Relaxed structures: NiSi2

Films of NiSi2 with (111) faces were cut to different thicknesses. Each has the bulk's composition, and bare surfaces. The in-plane lattice was held at the bulk's, and all atoms relaxed.

The (111) surface of NiSi2 (Fm-3m), 9.4 Å film, relaxed in PBE (GPAW):
9
Lattice="3.8541 0 0 -1.9271 3.3378 0 0 0 20.8568" pbc="T T F"
Si 0 0 6.624
Ni 0 2.225 7.32
Si 1.927 1.113 8.044
Si 0 2.225 9.641
Ni 1.927 1.113 10.428
Si 0 0 11.216
Si 1.927 1.113 12.813
Ni 0 0 13.536
Si 0 2.225 14.233

The (111) surface of NiSi2 (Fm-3m), 12.6 Å film, relaxed in PBE (GPAW):
12
Lattice="3.8541 0 0 -1.9271 3.3378 0 0 0 23.9995" pbc="T T F"
Si 0 0 6.602
Ni 0 2.225 7.305
Si 1.927 1.113 8.036
Si 0 2.225 9.629
Ni 1.927 1.113 10.414
Si 0 0 11.224
Si 1.927 1.113 12.776
Ni 0 0 13.585
Si 0 2.225 14.37
Si 0 0 15.964
Ni 0 2.225 16.694
Si 1.927 1.113 17.398

The (111) surface of NiSi2 (Fm-3m), 15.7 Å film, relaxed in PBE (GPAW):
15
Lattice="3.8541 0 0 -1.9271 3.3378 0 0 0 27.1423" pbc="T T F"
Si 0 0 6.597
Ni 0 2.225 7.298
Si 1.927 1.113 8.021
Si 0 2.225 9.623
Ni 1.927 1.113 10.403
Si 0 0 11.214
Si 1.927 1.113 12.767
Ni 0 0 13.571
Si 0 2.225 14.375
Si 0 0 15.928
Ni 0 2.225 16.739
Si 1.927 1.113 17.52
Si 0 2.225 19.121
Ni 1.927 1.113 19.844
Si 0 0 20.545
